Computed properties of W3FeCo4 (I4/mmm)

This crystal was modelled from Cr3FeCo4 (I4/mmm) by replacing Cr by W.

The DFT code relaxed the cell in PBEsol, with the DFT code's soft PAW datasets, plane waves to 420 eV, Gaussian smearing of 0.1 eV. A copy was also relaxed with the machine-learned potential MACE-MPA-0.

Computing times, on virtual CPUs of a shared AMD EPYC server
Method | k-points | One run
PBEsol | 9×9×2 | 82 s on 1 CPU
MACE-MPA-0 | n/a | under 1 s on 1 CPU
PBEsol+DMFT (w2dynamics) | 10×10×10 | not given
One run is the wall time to compute the 16-atom cell from scratch, at fixed geometry with those k-points, plus any analysis of its bands, orbitals and charges, which differs between methods. DMFT's k-points and times are for primitive cells, which can have fewer atoms, and one run covers its bands and all the iterations of its loop.

The density of states is a broadened average over interpolated bands, and can be 20% or more from the value at the Fermi level itself. Bulk W3FeCo4 was computed with one antiparallel order, which can lower its symmetry. At its relaxed geometry under PBEsol, the parallel order ends within 15 meV per magnetic atom, so the true order is left open.

data_W3FeCo4
_symmetry_space_group_name_H-M 'I4/mmm'
_symmetry_Int_Tables_number 139
_cell_length_a 3.676
_cell_length_b 3.676
_cell_length_c 14.325
_cell_angle_alpha 90
_cell_angle_beta 90
_cell_angle_gamma 90
loop_
_atom_site_label
_atom_site_fract_x
_atom_site_fract_y
_atom_site_fract_z
W1 0 0 0
W2 0 0 0.2516
Fe1 0 0 0.5
Co1 0 0.5 0.1206

Property | PBEsol | MACE-MPA-0
Formation energy (eV/atom) | −0.003 | 0.040
Volume per atom (Å³) | 12.10 | 12.47
Bulk modulus (GPa) | 290 | 241
Density of states within 0.4 eV of E_F (states/eV per atom) | 0.85 | n/a
Shear modulus (GPa) | 138 | 104
Debye temperature from elasticity (K) | 447 | 391

It has no band gap in PBEsol, and the states at the Fermi level are mainly Co d and W d. r2SCAN in a DFT program has no result, as its electronic state failed the program's own checks. The hybrid HSE06 in a DFT program has no result, as its electronic state failed the program's own checks. Dynamical mean-field theory (PBEsol+DMFT in w2dynamics; U = 7.3 eV and J = 0.88 eV on Co d; U = 6.6 eV and J = 0.82 eV on Fe d) describes the paramagnet at 600 K. Such results depend on U and J. The paramagnet is a metal whose quasiparticles are damped, so its mass enhancement is rough. It has a mass enhancement of 1.8 and unscreened d moments of up to 1.1 μB.

At 0 K, PBEsol finds no imaginary vibration at the zone centre.